Relaxed structures: Zn4SnSeTe4

In Zn4SnSeTe4, every Sn atom was replaced by Cd or Pt. Each began in the structure of Zn4SnSeTe4, and the atoms and the lattice relaxed within its symmetry.

Zn4SnSeTe4 (P4mm), unstable to distortion according to a learned potential, relaxed in PBE (GPAW):
{"group": "P4mm", "cell": {"a": 3.939, "c": 18.406}, "sites": [["Se", "1b", 0.5, 0.5, 0.5039], ["Sn", "1a", 0, 0, 0.7924], ["Te", "1b", 0.5, 0.5, 0.1795], ["Te", "1b", 0.5, 0.5, 0.3464], ["Te", "1b", 0.5, 0.5, 0.7237], ["Te", "1b", 0.5, 0.5, 0.9735], ["Zn", "1a", 0, 0, 0.1932], ["Zn", "1a", 0, 0, 0.3462], ["Zn", "1a", 0, 0, 0.497], ["Zn", "1a", 0, 0, 0.9441]]}
